Relaxed structures: CuHg2BSe4

In CuHg2BSe4, every Cu atom was replaced by Li or Au. Each began in the structure of CuHg2BSe4, and the atoms and the lattice relaxed within its symmetry.

CuHg2BSe4 (I-4), relaxed in WC (GPAW):
{"group": "I-4", "cell": {"a": 5.741, "c": 10.726}, "sites": [["B", "2c", 0, 0.5, 0.25], ["Cu", "2a", 0, 0, 0], ["Hg", "2b", 0, 0, 0.5], ["Hg", "2d", 0, 0.5, 0.75], ["Se", "8g", 0.1836, 0.276, 0.1342]]}

CuHg2BSe4 (I-4), relaxed in TM (VASP):
{"group": "I-4", "cell": {"a": 5.781, "c": 10.572}, "sites": [["B", "2c", 0, 0.5, 0.25], ["Cu", "2a", 0, 0, 0], ["Hg", "2b", 0, 0, 0.5], ["Hg", "2d", 0, 0.5, 0.75], ["Se", "8g", 0.1818, 0.2772, 0.1341]]}

CuHg2BSe4 (I-4), relaxed in SOGGA11-X (VASP):
{"group": "I-4", "cell": {"a": 5.759, "c": 11.116}, "sites": [["B", "2c", 0, 0.5, 0.25], ["Cu", "2a", 0, 0, 0], ["Hg", "2b", 0, 0, 0.5], ["Hg", "2d", 0, 0.5, 0.75], ["Se", "8g", 0.188, 0.2807, 0.1371]]}

LiHg2BSe4 (I-4), relaxed in PBEsol (our DFT code):
{"group": "I-4", "cell": {"a": 5.667, "c": 11.232}, "sites": [["B", "2c", 0, 0.5, 0.25], ["Hg", "2b", 0, 0, 0.5], ["Hg", "2d", 0, 0.5, 0.75], ["Li", "2a", 0, 0, 0], ["Se", "8g", 0.1896, 0.282, 0.1379]]}

LiHg2BSe4 (I-4), relaxed in HSE06 (our DFT code):
{"group": "I-4", "cell": {"a": 5.705, "c": 11.287}, "sites": [["B", "2c", 0, 0.5, 0.25], ["Hg", "2b", 0, 0, 0.5], ["Hg", "2d", 0, 0.5, 0.75], ["Li", "2a", 0, 0, 0], ["Se", "8g", 0.1904, 0.2834, 0.1384]]}

LiHg2BSe4 (I-4), relaxed in SOGGA11-X (VASP):
{"group": "I-4", "cell": {"a": 5.743, "c": 11.331}, "sites": [["B", "2c", 0, 0.5, 0.25], ["Hg", "2b", 0, 0, 0.5], ["Hg", "2d", 0, 0.5, 0.75], ["Li", "2a", 0, 0, 0], ["Se", "8g", 0.1895, 0.2837, 0.1385]]}

AuHg2BSe4 (I-4), unstable to distortion according to a learned potential, relaxed in PBEsol (our DFT code):
{"group": "I-4", "cell": {"a": 5.786, "c": 11.184}, "sites": [["Au", "2a", 0, 0, 0], ["B", "2c", 0, 0.5, 0.25], ["Hg", "2b", 0, 0, 0.5], ["Hg", "2d", 0, 0.5, 0.75], ["Se", "8g", 0.1975, 0.2884, 0.1406]]}

AuHg2BSe4 (I-4), unstable to distortion according to a learned potential, relaxed in WC (GPAW):
{"group": "I-4", "cell": {"a": 5.803, "c": 11.224}, "sites": [["Au", "2a", 0, 0, 0], ["B", "2c", 0, 0.5, 0.25], ["Hg", "2b", 0, 0, 0.5], ["Hg", "2d", 0, 0.5, 0.75], ["Se", "8g", 0.1974, 0.2892, 0.141]]}

AuHg2BSe4 (I-4), unstable to distortion according to a learned potential, relaxed in TM (VASP):
{"group": "I-4", "cell": {"a": 5.823, "c": 11.145}, "sites": [["Au", "2a", 0, 0, 0], ["B", "2c", 0, 0.5, 0.25], ["Hg", "2b", 0, 0, 0.5], ["Hg", "2d", 0, 0.5, 0.75], ["Se", "8g", 0.196, 0.2903, 0.1413]]}

AuHg2BSe4 (I-4), unstable to distortion according to a learned potential, relaxed in HSE06 (our DFT code):
{"group": "I-4", "cell": {"a": 5.791, "c": 11.361}, "sites": [["Au", "2a", 0, 0, 0], ["B", "2c", 0, 0.5, 0.25], ["Hg", "2b", 0, 0, 0.5], ["Hg", "2d", 0, 0.5, 0.75], ["Se", "8g", 0.1993, 0.2907, 0.1418]]}

AuHg2BSe4 (I-4), unstable to distortion according to a learned potential, relaxed in SOGGA11-X (VASP):
{"group": "I-4", "cell": {"a": 5.823, "c": 11.546}, "sites": [["Au", "2a", 0, 0, 0], ["B", "2c", 0, 0.5, 0.25], ["Hg", "2b", 0, 0, 0.5], ["Hg", "2d", 0, 0.5, 0.75], ["Se", "8g", 0.2005, 0.2931, 0.1429]]}
